Relaxed structures from a DFT study of W on Ti's site in TiO2 (P42/mnm)

They can include metastable forms and reference structures, such as a clean host or a free molecule. Learned potentials proposed many of the starting structures, and made any amorphous part.

A periodic cell (O52Ti25W, charge +1, net moment 1 μB), relaxed in HSE06:
78
Lattice="9.1927 0 -2.9531 0 4.5963 -8.8593 4.5963 9.1927 0" pbc="T T T"
O 8.275 5.516 -10.312
Ti 6.882 6.904 -10.328
O 10.085 8.298 -10.33
O 8.307 10.082 -10.328
Ti 11.467 11.472 -10.312
O 10.084 12.9 -10.333
W 0.002 4.596 -8.859
Ti 4.615 4.589 -8.864
O 1.415 6.008 -8.854
O 10.601 5.997 -8.86
O 3.196 7.793 -8.856
Ti 9.206 9.146 -8.857
Ti 4.612 9.202 -8.878
O 6.011 10.594 -8.85
O 7.798 12.379 -8.851
O 12.388 12.379 -8.855
Ti 9.178 4.637 -8.775
O 5.993 6.011 -8.845
O 7.784 7.798 -8.846
O 10.601 10.596 -8.845
O 0.875 3.723 -7.431
O 5.496 3.703 -7.372
O 3.71 5.492 -7.381
O 8.298 5.492 -7.376
Ti 2.338 6.899 -7.375
Ti 6.868 6.909 -7.369
O 5.488 8.307 -7.372
O 10.084 8.296 -7.377
O 3.7 10.088 -7.383
O 8.308 10.088 -7.373
O 12.907 10.082 -7.374
Ti 6.978 11.43 -7.385
Ti 11.505 11.501 -7.377
O 3.185 3.202 -5.911
O 7.795 3.188 -5.894
Ti 4.576 4.604 -5.923
Ti 9.196 4.573 -5.861
O 6 6.003 -5.901
O 10.602 5.998 -5.904
O 3.189 7.795 -5.9
O 7.792 7.788 -5.902
Ti 4.589 9.225 -5.946
Ti 9.218 9.192 -5.88
O 5.996 10.605 -5.908
O 10.606 10.59 -5.892
Ti 2.29 2.292 -4.429
Ti 6.814 2.362 -4.42
O 0.885 3.71 -4.429
O 5.483 3.704 -4.43
O 10.09 3.706 -4.42
O 3.707 5.498 -4.427
O 8.304 5.486 -4.431
Ti 2.303 6.897 -4.421
Ti 6.923 6.886 -4.44
Ti 11.456 6.892 -4.429
O 5.494 8.3 -4.427
O 10.082 8.3 -4.422
O 8.296 10.089 -4.432
O 12.914 10.071 -4.368
O 5.993 1.414 -2.952
O 3.191 3.195 -2.958
O 7.78 3.199 -2.952
O 6.008 5.994 -2.957
O 7.798 7.781 -2.958
Ti 4.627 9.156 -3.027
O 1.403 1.413 -2.949
Ti 4.588 4.646 -2.944
Ti 9.188 4.585 -2.931
O 10.595 5.999 -2.947
O 3.189 7.794 -2.944
O 12.379 7.782 -2.95
Ti 9.177 9.201 -2.939
O 3.708 0.893 -1.47
Ti 2.328 2.32 -1.491
O 5.483 3.712 -1.474
O 3.706 5.493 -1.473
Ti 6.92 6.877 -1.478
O 5.516 8.277 -1.495

A periodic cell (O52Ti25W), relaxed in HSE06:
78
Lattice="9.1927 0 -2.9531 0 4.5963 -8.8593 4.5963 9.1927 0" pbc="T T T"
O 10.101 8.268 -10.352
O 8.225 5.54 -10.324
Ti 6.859 6.969 -10.342
O 8.343 10.061 -10.343
Ti 11.459 11.435 -10.289
O 10.103 12.902 -10.348
Ti 9.227 4.619 -9.012
Ti 4.63 4.604 -8.871
O 1.357 5.934 -8.862
O 5.989 6.017 -8.855
O 10.607 5.99 -8.874
O 3.186 7.767 -8.862
O 7.783 7.797 -8.869
Ti 9.212 9.124 -8.889
O 6.036 10.566 -8.868
O 10.608 10.591 -8.876
O 7.828 12.349 -8.865
O 12.383 12.379 -8.88
Ti 4.62 9.223 -8.798
O 5.494 3.71 -7.389
O 3.698 5.479 -7.395
O 8.302 5.499 -7.386
Ti 2.365 6.933 -7.362
Ti 6.886 6.865 -7.38
O 5.489 8.301 -7.387
O 10.107 8.281 -7.39
O 3.707 10.097 -7.396
O 8.33 10.05 -7.393
O 12.899 10.093 -7.401
Ti 7.014 11.486 -7.396
Ti 11.565 11.501 -7.382
O 5.553 12.807 -7.373
Ti 9.145 4.577 -6.002
O 3.214 3.17 -5.906
O 7.776 3.207 -5.926
Ti 4.609 4.59 -5.916
O 6.005 5.999 -5.918
O 10.606 6.001 -5.907
O 3.198 7.78 -5.919
O 7.797 7.779 -5.909
Ti 9.199 9.194 -5.908
O 6.026 10.575 -5.899
O 10.588 10.609 -5.919
Ti 4.656 9.209 -5.822
O 8.247 0.975 -4.455
Ti 11.434 6.846 -4.456
Ti 2.238 2.285 -4.438
Ti 6.788 2.294 -4.425
O 0.903 3.687 -4.426
O 5.473 3.729 -4.433
O 10.096 3.682 -4.43
O 3.696 5.498 -4.436
O 8.314 5.478 -4.44
Ti 2.308 6.891 -4.433
Ti 6.915 6.922 -4.439
O 5.501 8.28 -4.441
O 10.105 8.3 -4.431
O 8.308 10.069 -4.437
O 5.974 1.429 -2.961
O 7.765 3.212 -2.957
Ti 9.175 4.554 -3.025
O 6.02 5.981 -2.957
O 10.615 6.011 -2.963
O 3.194 7.788 -2.953
O 7.814 7.762 -2.971
O 12.445 7.846 -2.967
Ti 9.168 9.177 -2.955
O 1.418 1.4 -2.946
O 3.194 3.189 -2.95
Ti 4.593 4.655 -2.935
Ti 4.577 9.163 -2.812
O 3.699 0.876 -1.478
Ti 2.338 2.35 -1.535
O 5.46 3.716 -1.483
O 3.702 5.51 -1.475
Ti 6.94 6.805 -1.474
O 5.581 8.236 -1.504
W 4.603 9.187 -0.011

A periodic cell (O52Ti25W, charge +1, net moment 1 μB), relaxed in HSE06:
78
Lattice="9.1927 0 -2.9531 0 4.5963 -8.8593 4.5963 9.1927 0" pbc="T T T"
O 8.282 5.506 -10.3
Ti 6.858 6.927 -10.335
O 10.093 8.288 -10.338
O 8.313 10.077 -10.334
Ti 11.456 11.462 -10.288
O 10.092 12.898 -10.338
Ti 4.607 4.607 -8.861
O 1.357 5.948 -8.856
O 5.996 6.009 -8.853
O 10.6 6 -8.858
O 3.179 7.772 -8.861
O 7.787 7.792 -8.855
Ti 9.182 9.149 -8.853
Ti 4.598 9.216 -8.852
O 6.006 10.595 -8.86
O 10.6 10.597 -8.863
O 7.794 12.379 -8.862
O 12.385 12.387 -8.859
Ti 9.201 4.606 -8.833
O 5.489 3.706 -7.38
O 3.698 5.488 -7.386
O 8.304 5.489 -7.366
Ti 6.884 6.892 -7.375
O 5.487 8.303 -7.387
O 10.092 8.295 -7.382
O 3.704 10.093 -7.391
O 8.311 10.078 -7.384
O 12.899 10.087 -7.396
Ti 6.943 11.479 -7.391
Ti 11.508 11.499 -7.377
O 0.912 3.682 -7.348
Ti 2.342 6.928 -7.345
O 3.198 3.185 -5.903
O 7.784 3.196 -5.907
Ti 4.595 4.593 -5.915
Ti 9.166 4.574 -5.901
O 6.001 6.001 -5.906
O 10.601 6.002 -5.898
O 3.193 7.786 -5.912
O 7.792 7.787 -5.905
Ti 4.626 9.215 -5.91
Ti 9.204 9.198 -5.897
O 6.009 10.591 -5.904
O 10.595 10.603 -5.909
Ti 11.457 6.865 -4.458
O 12.879 10.103 -4.464
Ti 2.287 2.285 -4.438
Ti 6.851 2.312 -4.42
O 0.894 3.701 -4.417
O 5.483 3.709 -4.428
O 10.091 3.694 -4.42
O 3.701 5.493 -4.428
O 8.306 5.485 -4.424
Ti 2.299 6.892 -4.423
Ti 6.913 6.898 -4.44
O 5.49 8.299 -4.445
O 10.095 8.3 -4.425
O 8.303 10.083 -4.43
O 1.409 1.401 -2.952
O 5.997 1.41 -2.95
O 7.788 3.193 -2.952
Ti 4.613 4.644 -2.957
Ti 9.2 4.57 -2.958
O 6.006 5.994 -2.956
O 10.614 6.016 -2.95
O 3.194 7.787 -2.954
O 7.797 7.78 -2.958
O 12.434 7.836 -2.955
Ti 4.598 9.183 -2.976
Ti 9.186 9.181 -2.95
O 3.193 3.19 -2.948
O 3.701 0.89 -1.473
Ti 2.344 2.333 -1.527
O 5.481 3.71 -1.477
O 3.702 5.5 -1.474
Ti 6.936 6.858 -1.479
O 5.509 8.279 -1.511
W 0.005 0.005 0

A periodic cell (O52Ti25W, charge +2), relaxed in DD-RSH-CAM:
78
Lattice="9.1927 0 -2.9531 0 4.5963 -8.8593 4.5963 9.1927 0" pbc="T T T"
O 8.305 5.483 -10.402
Ti 6.817 6.961 -10.338
O 10.091 8.295 -10.339
O 8.317 10.074 -10.331
Ti 11.454 11.477 -10.296
O 10.088 12.9 -10.339
Ti 4.604 4.599 -8.866
O 1.373 5.966 -8.859
O 6.008 6.009 -8.864
O 10.598 5.996 -8.864
O 3.176 7.77 -8.863
O 7.79 7.781 -8.864
Ti 9.206 9.139 -8.851
Ti 4.589 9.221 -8.86
O 6.02 10.58 -8.863
O 10.612 10.6 -8.855
O 7.808 12.361 -8.862
O 12.389 12.386 -8.86
Ti 9.206 4.592 -8.769
O 5.492 3.709 -7.378
O 3.707 5.487 -7.39
O 8.312 5.478 -7.388
Ti 2.34 6.915 -7.354
Ti 6.884 6.9 -7.382
O 5.484 8.303 -7.385
O 10.089 8.296 -7.38
O 3.708 10.084 -7.385
O 8.318 10.072 -7.384
O 12.91 10.079 -7.374
Ti 6.978 11.432 -7.395
Ti 11.486 11.511 -7.369
O 5.488 12.9 -7.445
O 3.186 3.182 -5.916
O 7.785 3.19 -5.894
Ti 4.59 4.611 -5.927
Ti 9.174 4.579 -5.864
O 6.005 6.007 -5.906
O 10.604 6.007 -5.898
O 3.188 7.781 -5.912
O 7.789 7.78 -5.906
Ti 4.615 9.214 -5.947
Ti 9.212 9.179 -5.887
O 6.007 10.597 -5.917
O 10.607 10.604 -5.896
O 8.303 0.886 -4.364
Ti 2.313 2.269 -4.447
Ti 6.813 2.363 -4.417
O 0.884 3.708 -4.438
O 5.475 3.717 -4.429
O 10.085 3.703 -4.425
O 3.704 5.492 -4.431
O 8.309 5.485 -4.428
Ti 2.299 6.893 -4.423
Ti 6.916 6.889 -4.434
Ti 11.459 6.877 -4.446
O 5.483 8.309 -4.424
O 10.086 8.302 -4.422
O 8.301 10.079 -4.434
W 9.196 0.009 -2.952
O 1.405 1.4 -2.951
O 3.181 3.187 -2.956
O 7.773 3.208 -2.951
Ti 4.586 4.659 -2.96
O 12.416 7.817 -2.952
Ti 4.6 9.188 -3.04
O 5.984 1.429 -2.949
Ti 9.206 4.563 -2.948
O 6.003 6.006 -2.948
O 10.616 6.017 -2.948
O 3.195 7.79 -2.95
O 7.784 7.78 -2.948
Ti 9.188 9.188 -2.944
O 3.705 0.889 -1.472
Ti 2.344 2.32 -1.521
O 5.475 3.715 -1.48
O 3.702 5.493 -1.474
Ti 6.968 6.827 -1.474
O 5.484 8.303 -1.415

A periodic cell (O52Ti25W), relaxed in DD-RSH-CAM:
78
Lattice="9.1927 0 -2.9531 0 4.5963 -8.8593 4.5963 9.1927 0" pbc="T T T"
O 8.233 5.542 -10.309
Ti 6.861 6.954 -10.342
O 10.097 8.275 -10.35
O 8.34 10.057 -10.345
Ti 11.462 11.439 -10.292
O 10.097 12.902 -10.346
Ti 9.222 4.616 -8.997
Ti 4.626 4.604 -8.869
O 1.358 5.936 -8.864
O 5.992 6.019 -8.855
O 10.611 5.995 -8.873
O 3.181 7.763 -8.861
O 7.78 7.795 -8.866
Ti 9.204 9.13 -8.884
O 6.035 10.574 -8.866
O 10.61 10.593 -8.878
O 7.819 12.349 -8.865
O 12.38 12.375 -8.88
Ti 4.62 9.221 -8.809
O 5.49 3.712 -7.39
O 3.701 5.478 -7.395
O 8.306 5.494 -7.383
Ti 2.358 6.929 -7.36
Ti 6.891 6.868 -7.38
O 5.486 8.305 -7.388
O 10.101 8.286 -7.39
O 3.709 10.091 -7.395
O 8.331 10.051 -7.391
O 12.902 10.089 -7.402
Ti 6.997 11.483 -7.394
Ti 11.555 11.493 -7.385
O 5.555 12.816 -7.357
Ti 9.149 4.575 -5.99
O 3.211 3.167 -5.905
O 7.774 3.203 -5.928
Ti 4.606 4.59 -5.916
O 6.008 6.001 -5.918
O 10.61 6.005 -5.907
O 3.193 7.776 -5.919
O 7.794 7.778 -5.909
Ti 9.201 9.194 -5.908
O 6.029 10.579 -5.897
O 10.59 10.612 -5.921
Ti 4.652 9.21 -5.834
O 8.244 0.967 -4.471
Ti 11.442 6.849 -4.459
Ti 2.247 2.292 -4.437
Ti 6.805 2.297 -4.426
O 0.9 3.691 -4.424
O 5.471 3.728 -4.434
O 10.094 3.688 -4.43
O 3.702 5.494 -4.436
O 8.317 5.474 -4.439
Ti 2.308 6.891 -4.434
Ti 6.909 6.919 -4.44
O 5.497 8.285 -4.444
O 10.102 8.301 -4.432
O 8.312 10.067 -4.436
O 5.983 1.43 -2.96
O 7.767 3.205 -2.959
Ti 9.176 4.556 -3.014
O 6.023 5.984 -2.96
O 10.62 6.016 -2.964
O 3.191 7.783 -2.954
O 7.811 7.76 -2.971
O 12.445 7.844 -2.965
Ti 9.173 9.177 -2.957
O 1.421 1.404 -2.946
O 3.192 3.187 -2.948
Ti 4.6 4.649 -2.939
Ti 4.581 9.166 -2.825
O 3.705 0.876 -1.48
Ti 2.336 2.346 -1.533
O 5.463 3.721 -1.481
O 3.705 5.504 -1.476
Ti 6.938 6.82 -1.476
O 5.573 8.234 -1.519
W 4.603 9.188 -0.012

A periodic cell (O52Ti25W, charge +1, net moment 1 μB), relaxed in DD-RSH-CAM:
78
Lattice="9.1927 0 -2.9531 0 4.5963 -8.8593 4.5963 9.1927 0" pbc="T T T"
O 8.289 5.498 -10.303
Ti 6.861 6.921 -10.334
O 10.087 8.291 -10.339
O 8.312 10.075 -10.334
Ti 11.453 11.459 -10.293
O 10.089 12.9 -10.336
W 0.004 4.601 -8.859
Ti 4.605 4.609 -8.86
O 1.358 5.948 -8.858
O 6 6.01 -8.854
O 10.607 6.006 -8.86
O 3.178 7.771 -8.86
O 7.783 7.788 -8.857
Ti 9.179 9.148 -8.853
Ti 4.6 9.216 -8.854
O 6.009 10.601 -8.861
O 10.606 10.602 -8.863
O 7.788 12.377 -8.862
O 12.376 12.377 -8.858
Ti 9.202 4.605 -8.834
O 0.905 3.689 -7.352
O 5.484 3.709 -7.383
O 3.701 5.485 -7.386
O 8.308 5.486 -7.37
Ti 2.343 6.928 -7.351
Ti 6.884 6.891 -7.374
O 5.485 8.307 -7.386
O 10.088 8.299 -7.383
O 3.71 10.089 -7.388
O 8.311 10.077 -7.385
O 12.901 10.082 -7.394
Ti 6.939 11.483 -7.392
Ti 11.505 11.499 -7.372
O 3.195 3.182 -5.906
O 7.781 3.193 -5.904
Ti 4.594 4.591 -5.914
Ti 9.163 4.573 -5.902
O 6.006 6.005 -5.906
O 10.606 6.007 -5.895
O 3.188 7.781 -5.916
O 7.787 7.783 -5.906
Ti 4.63 9.216 -5.908
Ti 9.205 9.199 -5.898
O 6.013 10.595 -5.907
O 10.598 10.605 -5.906
Ti 11.456 6.864 -4.453
O 12.886 10.096 -4.46
Ti 2.29 2.286 -4.442
Ti 6.854 2.308 -4.42
O 0.892 3.706 -4.418
O 5.483 3.711 -4.427
O 10.084 3.699 -4.422
O 3.706 5.488 -4.428
O 8.309 5.481 -4.425
Ti 2.299 6.892 -4.424
Ti 6.913 6.899 -4.441
O 5.486 8.302 -4.44
O 10.092 8.304 -4.425
O 8.309 10.08 -4.429
O 1.417 1.41 -2.953
O 7.785 3.186 -2.951
Ti 4.617 4.645 -2.958
Ti 9.196 4.571 -2.956
O 6.011 6 -2.954
O 10.615 6.016 -2.951
O 3.186 7.781 -2.953
O 7.793 7.777 -2.957
O 12.432 7.836 -2.953
Ti 4.597 9.185 -2.976
Ti 9.187 9.18 -2.95
O 6.005 1.411 -2.949
O 3.188 3.186 -2.948
O 3.704 0.888 -1.474
Ti 2.346 2.335 -1.522
O 5.482 3.712 -1.477
O 3.707 5.496 -1.473
Ti 6.933 6.864 -1.477
O 5.503 8.287 -1.508
